Relaxed structures: Hf3Se4Te2

In Hf3Se4Te2, every Hf atom was replaced by Ti, Zr or Sn. Each began in the structure of Hf3Se4Te2, and the atoms and the lattice relaxed within its symmetry.

Hf3Se4Te2 (P3m1), relaxed in optB88-vdW (VASP):
{"group": "P3m1", "cell": {"a": 3.828, "c": 19.331}, "sites": [["Hf", "1a", 0, 0, 0.3379], ["Hf", "1a", 0, 0, 0.6544], ["Hf", "1a", 0, 0, 0.9949], ["Se", "1b", "1/3", "2/3", 0.4182], ["Se", "1c", "2/3", "1/3", 0.2576], ["Se", "1c", "2/3", "1/3", 0.5768], ["Se", "1c", "2/3", "1/3", 0.917], ["Te", "1b", "1/3", "2/3", 0.0917], ["Te", "1b", "1/3", "2/3", 0.7513]]}

Hf3Se4Te2 (P3m1), relaxed in optPBE-vdW (VASP):
{"group": "P3m1", "cell": {"a": 3.848, "c": 19.756}, "sites": [["Hf", "1a", 0, 0, 0.338], ["Hf", "1a", 0, 0, 0.6546], ["Hf", "1a", 0, 0, 0.9949], ["Se", "1b", "1/3", "2/3", 0.4166], ["Se", "1c", "2/3", "1/3", 0.2593], ["Se", "1c", "2/3", "1/3", 0.5786], ["Se", "1c", "2/3", "1/3", 0.9186], ["Te", "1b", "1/3", "2/3", 0.0898], ["Te", "1b", "1/3", "2/3", 0.7496]]}

Hf3Se4Te2 (P3m1), relaxed in HSE06+D3(BJ) (our DFT code):
{"group": "P3m1", "cell": {"a": 3.764, "c": 18.486}, "sites": [["Hf", "1a", 0, 0, 0.3371], ["Hf", "1a", 0, 0, 0.6558], ["Hf", "1a", 0, 0, 0.9949], ["Se", "1b", "1/3", "2/3", 0.4206], ["Se", "1c", "2/3", "1/3", 0.2534], ["Se", "1c", "2/3", "1/3", 0.5745], ["Se", "1c", "2/3", "1/3", 0.9132], ["Te", "1b", "1/3", "2/3", 0.0947], ["Te", "1b", "1/3", "2/3", 0.7558]]}

Hf3Se4Te2 (P3m1), relaxed in LDA (SIESTA):
{"group": "P3m1", "cell": {"a": 3.736, "c": 18.666}, "sites": [["Hf", "1a", 0, 0, 0.3374], ["Hf", "1a", 0, 0, 0.6549], ["Hf", "1a", 0, 0, 0.9949], ["Se", "1b", "1/3", "2/3", 0.4204], ["Se", "1c", "2/3", "1/3", 0.2542], ["Se", "1c", "2/3", "1/3", 0.5744], ["Se", "1c", "2/3", "1/3", 0.914], ["Te", "1b", "1/3", "2/3", 0.0948], ["Te", "1b", "1/3", "2/3", 0.755]]}

Ti3Se4Te2 (P3m1), relaxed in rVV10 (our DFT code):
{"group": "P3m1", "cell": {"a": 3.649, "c": 19.03}, "sites": [["Se", "1b", "1/3", "2/3", 0.4196], ["Se", "1c", "2/3", "1/3", 0.2594], ["Se", "1c", "2/3", "1/3", 0.5761], ["Se", "1c", "2/3", "1/3", 0.9176], ["Te", "1b", "1/3", "2/3", 0.0921], ["Te", "1b", "1/3", "2/3", 0.7503], ["Ti", "1a", 0, 0, 0.3394], ["Ti", "1a", 0, 0, 0.6519], ["Ti", "1a", 0, 0, 0.9937]]}

Ti3Se4Te2 (P3m1), relaxed in optB88-vdW (VASP):
{"group": "P3m1", "cell": {"a": 3.618, "c": 19.063}, "sites": [["Se", "1b", "1/3", "2/3", 0.4194], ["Se", "1c", "2/3", "1/3", 0.2599], ["Se", "1c", "2/3", "1/3", 0.5766], ["Se", "1c", "2/3", "1/3", 0.9177], ["Te", "1b", "1/3", "2/3", 0.0913], ["Te", "1b", "1/3", "2/3", 0.7498], ["Ti", "1a", 0, 0, 0.3395], ["Ti", "1a", 0, 0, 0.6521], ["Ti", "1a", 0, 0, 0.9936]]}

Ti3Se4Te2 (P3m1), relaxed in optPBE-vdW (VASP):
{"group": "P3m1", "cell": {"a": 3.64, "c": 19.459}, "sites": [["Se", "1b", "1/3", "2/3", 0.4179], ["Se", "1c", "2/3", "1/3", 0.2615], ["Se", "1c", "2/3", "1/3", 0.5781], ["Se", "1c", "2/3", "1/3", 0.9194], ["Te", "1b", "1/3", "2/3", 0.0897], ["Te", "1b", "1/3", "2/3", 0.7481], ["Ti", "1a", 0, 0, 0.3396], ["Ti", "1a", 0, 0, 0.6521], ["Ti", "1a", 0, 0, 0.9937]]}

Ti3Se4Te2 (P3m1), relaxed in HSE06+D3(BJ) (our DFT code):
{"group": "P3m1", "cell": {"a": 3.535, "c": 18.036}, "sites": [["Se", "1b", "1/3", "2/3", 0.4215], ["Se", "1c", "2/3", "1/3", 0.2553], ["Se", "1c", "2/3", "1/3", 0.574], ["Se", "1c", "2/3", "1/3", 0.9142], ["Te", "1b", "1/3", "2/3", 0.0947], ["Te", "1b", "1/3", "2/3", 0.7543], ["Ti", "1a", 0, 0, 0.3383], ["Ti", "1a", 0, 0, 0.6536], ["Ti", "1a", 0, 0, 0.9941]]}

Zr3Se4Te2 (P3m1), relaxed in r2SCAN+D3(BJ) (our DFT code):
{"group": "P3m1", "cell": {"a": 3.846, "c": 19.172}, "sites": [["Se", "1b", "1/3", "2/3", 0.4182], ["Se", "1c", "2/3", "1/3", 0.2574], ["Se", "1c", "2/3", "1/3", 0.5767], ["Se", "1c", "2/3", "1/3", 0.9167], ["Te", "1b", "1/3", "2/3", 0.0922], ["Te", "1b", "1/3", "2/3", 0.752], ["Zr", "1a", 0, 0, 0.3379], ["Zr", "1a", 0, 0, 0.6542], ["Zr", "1a", 0, 0, 0.9946]]}

Zr3Se4Te2 (P3m1), relaxed in optB88-vdW (VASP):
{"group": "P3m1", "cell": {"a": 3.852, "c": 19.272}, "sites": [["Se", "1b", "1/3", "2/3", 0.4191], ["Se", "1c", "2/3", "1/3", 0.2564], ["Se", "1c", "2/3", "1/3", 0.5759], ["Se", "1c", "2/3", "1/3", 0.916], ["Te", "1b", "1/3", "2/3", 0.0931], ["Te", "1b", "1/3", "2/3", 0.7528], ["Zr", "1a", 0, 0, 0.3378], ["Zr", "1a", 0, 0, 0.6542], ["Zr", "1a", 0, 0, 0.9946]]}

Zr3Se4Te2 (P3m1), relaxed in optPBE-vdW (VASP):
{"group": "P3m1", "cell": {"a": 3.873, "c": 19.69}, "sites": [["Se", "1b", "1/3", "2/3", 0.4175], ["Se", "1c", "2/3", "1/3", 0.2582], ["Se", "1c", "2/3", "1/3", 0.5777], ["Se", "1c", "2/3", "1/3", 0.9177], ["Te", "1b", "1/3", "2/3", 0.0912], ["Te", "1b", "1/3", "2/3", 0.751], ["Zr", "1a", 0, 0, 0.3379], ["Zr", "1a", 0, 0, 0.6543], ["Zr", "1a", 0, 0, 0.9946]]}

Zr3Se4Te2 (P3m1), relaxed in HSE06+D3(BJ) (our DFT code):
{"group": "P3m1", "cell": {"a": 3.769, "c": 18.395}, "sites": [["Se", "1b", "1/3", "2/3", 0.4217], ["Se", "1c", "2/3", "1/3", 0.2523], ["Se", "1c", "2/3", "1/3", 0.5732], ["Se", "1c", "2/3", "1/3", 0.9123], ["Te", "1b", "1/3", "2/3", 0.0964], ["Te", "1b", "1/3", "2/3", 0.757], ["Zr", "1a", 0, 0, 0.3371], ["Zr", "1a", 0, 0, 0.6552], ["Zr", "1a", 0, 0, 0.9947]]}

Sn3Se4Te2 (P3m1), relaxed in r2SCAN+D3(BJ) (our DFT code):
{"group": "P3m1", "cell": {"a": 3.918, "c": 19.164}, "sites": [["Se", "1b", "1/3", "2/3", 0.4196], ["Se", "1c", "2/3", "1/3", 0.2582], ["Se", "1c", "2/3", "1/3", 0.5743], ["Se", "1c", "2/3", "1/3", 0.9152], ["Sn", "1a", 0, 0, 0.3391], ["Sn", "1a", 0, 0, 0.6554], ["Sn", "1a", 0, 0, 0.9968], ["Te", "1b", "1/3", "2/3", 0.0911], ["Te", "1b", "1/3", "2/3", 0.7502]]}

Sn3Se4Te2 (P3m1), relaxed in rVV10 (our DFT code):
{"group": "P3m1", "cell": {"a": 4.036, "c": 18.369}, "sites": [["Se", "1b", "1/3", "2/3", 0.4267], ["Se", "1c", "2/3", "1/3", 0.2534], ["Se", "1c", "2/3", "1/3", 0.5668], ["Se", "1c", "2/3", "1/3", 0.9083], ["Sn", "1a", 0, 0, 0.3404], ["Sn", "1a", 0, 0, 0.6535], ["Sn", "1a", 0, 0, 0.9962], ["Te", "1b", "1/3", "2/3", 0.0984], ["Te", "1b", "1/3", "2/3", 0.7564]]}

Sn3Se4Te2 (P3m1), relaxed in optB88-vdW (VASP):
{"group": "P3m1", "cell": {"a": 3.968, "c": 18.993}, "sites": [["Se", "1b", "1/3", "2/3", 0.423], ["Se", "1c", "2/3", "1/3", 0.2561], ["Se", "1c", "2/3", "1/3", 0.5707], ["Se", "1c", "2/3", "1/3", 0.9119], ["Sn", "1a", 0, 0, 0.3398], ["Sn", "1a", 0, 0, 0.6542], ["Sn", "1a", 0, 0, 0.9962], ["Te", "1b", "1/3", "2/3", 0.0948], ["Te", "1b", "1/3", "2/3", 0.7533]]}

Sn3Se4Te2 (P3m1), relaxed in optPBE-vdW (VASP):
{"group": "P3m1", "cell": {"a": 3.987, "c": 19.521}, "sites": [["Se", "1b", "1/3", "2/3", 0.4204], ["Se", "1c", "2/3", "1/3", 0.2577], ["Se", "1c", "2/3", "1/3", 0.5735], ["Se", "1c", "2/3", "1/3", 0.9142], ["Sn", "1a", 0, 0, 0.3393], ["Sn", "1a", 0, 0, 0.6549], ["Sn", "1a", 0, 0, 0.9962], ["Te", "1b", "1/3", "2/3", 0.0923], ["Te", "1b", "1/3", "2/3", 0.7514]]}

Sn3Se4Te2 (P3m1), relaxed in HSE06+D3(BJ) (our DFT code):
{"group": "P3m1", "cell": {"a": 3.876, "c": 18.228}, "sites": [["Se", "1b", "1/3", "2/3", 0.4224], ["Se", "1c", "2/3", "1/3", 0.2544], ["Se", "1c", "2/3", "1/3", 0.5716], ["Se", "1c", "2/3", "1/3", 0.9117], ["Sn", "1a", 0, 0, 0.3388], ["Sn", "1a", 0, 0, 0.6562], ["Sn", "1a", 0, 0, 0.9967], ["Te", "1b", "1/3", "2/3", 0.0943], ["Te", "1b", "1/3", "2/3", 0.7539]]}

Sn3Se4Te2 (P3m1), relaxed in LDA (SIESTA) (doubtful: it relaxed to a cell whose proportions differ from the given one's by over 8%):
{"group": "P3m1", "cell": {"a": 3.983, "c": 17.386}, "sites": [["Se", "1b", "1/3", "2/3", 0.4297], ["Se", "1c", "2/3", "1/3", 0.2495], ["Se", "1c", "2/3", "1/3", 0.5645], ["Se", "1c", "2/3", "1/3", 0.9043], ["Sn", "1a", 0, 0, 0.3402], ["Sn", "1a", 0, 0, 0.655], ["Sn", "1a", 0, 0, 0.9965], ["Te", "1b", "1/3", "2/3", 0.1006], ["Te", "1b", "1/3", "2/3", 0.7597]]}

Ti3Se4Te2 (P3m1), held on the lattice of Hf3Se4Te2, relaxed in r2SCAN+D3(BJ) (our DFT code):
{"group": "P3m1", "cell": {"a": 3.82, "c": 19.259}, "sites": [["Se", "1b", "1/3", "2/3", 0.413], ["Se", "1c", "2/3", "1/3", 0.2663], ["Se", "1c", "2/3", "1/3", 0.5832], ["Se", "1c", "2/3", "1/3", 0.925], ["Te", "1b", "1/3", "2/3", 0.0853], ["Te", "1b", "1/3", "2/3", 0.7432], ["Ti", "1a", 0, 0, 0.3396], ["Ti", "1a", 0, 0, 0.6511], ["Ti", "1a", 0, 0, 0.9933]]}

Ti3Se4Te2 (P3m1), held on the lattice of Hf3Se4Te2, relaxed in rVV10 (our DFT code):
{"group": "P3m1", "cell": {"a": 3.859, "c": 19.258}, "sites": [["Se", "1b", "1/3", "2/3", 0.4141], ["Se", "1c", "2/3", "1/3", 0.264], ["Se", "1c", "2/3", "1/3", 0.5819], ["Se", "1c", "2/3", "1/3", 0.924], ["Te", "1b", "1/3", "2/3", 0.0876], ["Te", "1b", "1/3", "2/3", 0.7452], ["Ti", "1a", 0, 0, 0.3388], ["Ti", "1a", 0, 0, 0.651], ["Ti", "1a", 0, 0, 0.9934]]}

Ti3Se4Te2 (P3m1), held on the lattice of Hf3Se4Te2, relaxed in optB88-vdW (VASP):
{"group": "P3m1", "cell": {"a": 3.827, "c": 19.329}, "sites": [["Se", "1b", "1/3", "2/3", 0.4139], ["Se", "1c", "2/3", "1/3", 0.2651], ["Se", "1c", "2/3", "1/3", 0.5825], ["Se", "1c", "2/3", "1/3", 0.9242], ["Te", "1b", "1/3", "2/3", 0.0864], ["Te", "1b", "1/3", "2/3", 0.7443], ["Ti", "1a", 0, 0, 0.3393], ["Ti", "1a", 0, 0, 0.6511], ["Ti", "1a", 0, 0, 0.9932]]}

Ti3Se4Te2 (P3m1), held on the lattice of Hf3Se4Te2, relaxed in optPBE-vdW (VASP):
{"group": "P3m1", "cell": {"a": 3.848, "c": 19.753}, "sites": [["Se", "1b", "1/3", "2/3", 0.4126], ["Se", "1c", "2/3", "1/3", 0.2667], ["Se", "1c", "2/3", "1/3", 0.5839], ["Se", "1c", "2/3", "1/3", 0.9257], ["Te", "1b", "1/3", "2/3", 0.0846], ["Te", "1b", "1/3", "2/3", 0.7426], ["Ti", "1a", 0, 0, 0.3395], ["Ti", "1a", 0, 0, 0.6511], ["Ti", "1a", 0, 0, 0.9932]]}

Ti3Se4Te2 (P3m1), held on the lattice of Hf3Se4Te2, relaxed in HSE06+D3(BJ) (our DFT code):
{"group": "P3m1", "cell": {"a": 3.763, "c": 18.493}, "sites": [["Se", "1b", "1/3", "2/3", 0.4149], ["Se", "1c", "2/3", "1/3", 0.2612], ["Se", "1c", "2/3", "1/3", 0.5815], ["Se", "1c", "2/3", "1/3", 0.9209], ["Te", "1b", "1/3", "2/3", 0.0881], ["Te", "1b", "1/3", "2/3", 0.7484], ["Ti", "1a", 0, 0, 0.338], ["Ti", "1a", 0, 0, 0.6536], ["Ti", "1a", 0, 0, 0.9934]]}
